Relaxed structures: K2PtH4

A uniaxial stress strained K2PtH4 along [100]. Positive strain is tensile. Indices refer to the conventional cell of the ordered crystal (I4/mmm). The atoms and the rest of the lattice relaxed, so that the only stress is the imposed one.

K2PtH4 (I4/mmm), relaxed in PBEsol (VASP):
{"group": "I4/mmm", "cell": {"a": 5.696, "c": 7.687}, "sites": [["H", "8h", 0.2051, 0.2051, 0], ["K", "4d", 0, 0.5, 0.25], ["Pt", "2a", 0, 0, 0]]}

K2PtH4 (I4/mmm), relaxed in PBE (GPAW):
{"group": "I4/mmm", "cell": {"a": 5.818, "c": 7.779}, "sites": [["H", "8h", 0.2016, 0.2016, 0], ["K", "4d", 0, 0.5, 0.25], ["Pt", "2a", 0, 0, 0]]}

K2PtH4 (I4/mmm), -0.8% uniaxial strain along [100], relaxed in PBEsol (VASP):
{"group": "Immm", "cell": {"a": 5.65, "b": 5.711, "c": 7.701}, "sites": [["H", "8n", 0.2066, 0.2047, 0], ["K", "4j", 0, 0.5, 0.2491], ["Pt", "2a", 0, 0, 0]]}

K2PtH4 (I4/mmm), -0.8% uniaxial strain along [100], relaxed in PBE (GPAW):
{"group": "Immm", "cell": {"a": 5.769, "b": 5.832, "c": 7.794}, "sites": [["H", "8n", 0.2032, 0.2013, 0], ["K", "4j", 0, 0.5, 0.2491], ["Pt", "2a", 0, 0, 0]]}

K2PtH4 (I4/mmm), -1.6% uniaxial strain along [100], relaxed in PBEsol (VASP):
{"group": "Immm", "cell": {"a": 5.604, "b": 5.726, "c": 7.715}, "sites": [["H", "8n", 0.2082, 0.2041, 0], ["K", "4j", 0, 0.5, 0.248], ["Pt", "2a", 0, 0, 0]]}

K2PtH4 (I4/mmm), -1.6% uniaxial strain along [100], relaxed in PBE (GPAW):
{"group": "Immm", "cell": {"a": 5.723, "b": 5.846, "c": 7.808}, "sites": [["H", "8n", 0.2047, 0.2009, 0], ["K", "4j", 0, 0.5, 0.2482], ["Pt", "2a", 0, 0, 0]]}

K2PtH4 (I4/mmm), -2.4% uniaxial strain along [100], relaxed in PBEsol (VASP):
{"group": "Immm", "cell": {"a": 5.559, "b": 5.741, "c": 7.729}, "sites": [["H", "8n", 0.2099, 0.2037, 0], ["K", "4j", 0, 0.5, 0.247], ["Pt", "2a", 0, 0, 0]]}

K2PtH4 (I4/mmm), -2.4% uniaxial strain along [100], relaxed in PBE (GPAW):
{"group": "Immm", "cell": {"a": 5.676, "b": 5.86, "c": 7.822}, "sites": [["H", "8n", 0.2062, 0.2005, 0], ["K", "4j", 0, 0.5, 0.2473], ["Pt", "2a", 0, 0, 0]]}

K2PtH4 (I4/mmm), -2.4% uniaxial strain along [100], other dimensions held, relaxed in PBEsol (VASP):
{"group": "Immm", "cell": {"a": 5.559, "b": 5.695, "c": 7.689}, "sites": [["H", "8n", 0.2099, 0.2052, 0], ["K", "4j", 0, 0.5, 0.2476], ["Pt", "2a", 0, 0, 0]]}

K2PtH4 (I4/mmm), -2.4% uniaxial strain along [100], other dimensions held, relaxed in PBE (GPAW):
{"group": "Immm", "cell": {"a": 5.676, "b": 5.816, "c": 7.785}, "sites": [["H", "8n", 0.2063, 0.2019, 0], ["K", "4j", 0, 0.5, 0.2478], ["Pt", "2a", 0, 0, 0]]}
